Relaxed structures: WGeSi

Films of WGeSi with (100) faces were cut to different thicknesses. Each has the bulk's composition, and bare surfaces. Indices refer to the conventional cell of the ordered crystal (Ibam). On the tetragonal axes of the simpler crystal in which Si and Ge aren't told apart, (100) is of the type {001}. The in-plane lattice was held at the bulk's, and all atoms relaxed.

The (100) surface of WGeSi (Ibam), 4.0 Å film, relaxed in PBEsol (GPAW):
12
Lattice="9.2309 0 0 0 4.602 0 0 0 15.6613" pbc="T T F"
Ge 0.78 0 6.468
Si 5.931 0 6.545
Si 3.3 2.301 6.545
Ge 8.451 2.301 6.468
W 3.309 0 7.4
W 5.922 2.301 7.4
W 7.924 0 8.261
W 1.307 2.301 8.261
Si 1.315 0 9.116
Si 7.916 2.301 9.116
Ge 5.395 0 9.194
Ge 3.836 2.301 9.194

The (100) surface of WGeSi (Ibam), 8.0 Å film, relaxed in PBEsol (GPAW):
24
Lattice="9.2309 0 0 0 4.602 0 0 0 19.6648" pbc="T T F"
Ge 1.11 0 6.395
Ge 8.121 2.301 6.395
Si 5.822 0 6.645
Si 3.408 2.301 6.645
W 3.435 0 7.813
W 5.796 2.301 7.813
W 8.104 0 7.924
W 1.127 2.301 7.924
Si 1.125 0 9.139
Si 8.106 2.301 9.139
Ge 5.796 0 9.169
Ge 3.435 2.301 9.169
Ge 3.435 0 10.496
Si 8.106 0 10.526
Si 1.125 2.301 10.526
Ge 5.796 2.301 10.496
W 1.127 0 11.74
W 8.104 2.301 11.74
W 5.796 0 11.852
W 3.435 2.301 11.852
Si 3.408 0 13.02
Si 5.822 2.301 13.02
Ge 8.121 0 13.27
Ge 1.11 2.301 13.27

The (100) surface of WGeSi (Ibam), 12.0 Å film, relaxed in PBEsol (GPAW):
36
Lattice="9.2309 0 0 0 4.602 0 0 0 23.6683" pbc="T T F"
Ge 1.114 0 6.399
Ge 8.117 2.301 6.399
Si 5.822 0 6.627
Si 3.409 2.301 6.627
W 3.435 0 7.785
W 5.796 2.301 7.785
W 8.101 0 7.907
W 1.13 2.301 7.907
Si 1.142 0 9.113
Si 8.089 2.301 9.113
Ge 5.785 0 9.15
Ge 3.446 2.301 9.15
Ge 3.433 0 10.524
Si 8.123 0 10.479
Si 1.108 2.301 10.479
Ge 5.798 2.301 10.524
W 1.147 0 11.786
W 8.084 2.301 11.786
W 5.762 0 11.883
W 3.469 2.301 11.883
Ge 8.049 0 13.145
Ge 1.182 2.301 13.145
Si 3.507 0 13.189
Si 5.724 2.301 13.189
Ge 1.169 0 14.518
Ge 8.061 2.301 14.518
Si 5.757 0 14.555
Si 3.474 2.301 14.555
W 3.485 0 15.762
W 5.746 2.301 15.762
W 8.05 0 15.883
W 1.181 2.301 15.883
Si 1.206 0 17.041
Si 8.025 2.301 17.041
Ge 5.729 0 17.27
Ge 3.502 2.301 17.27
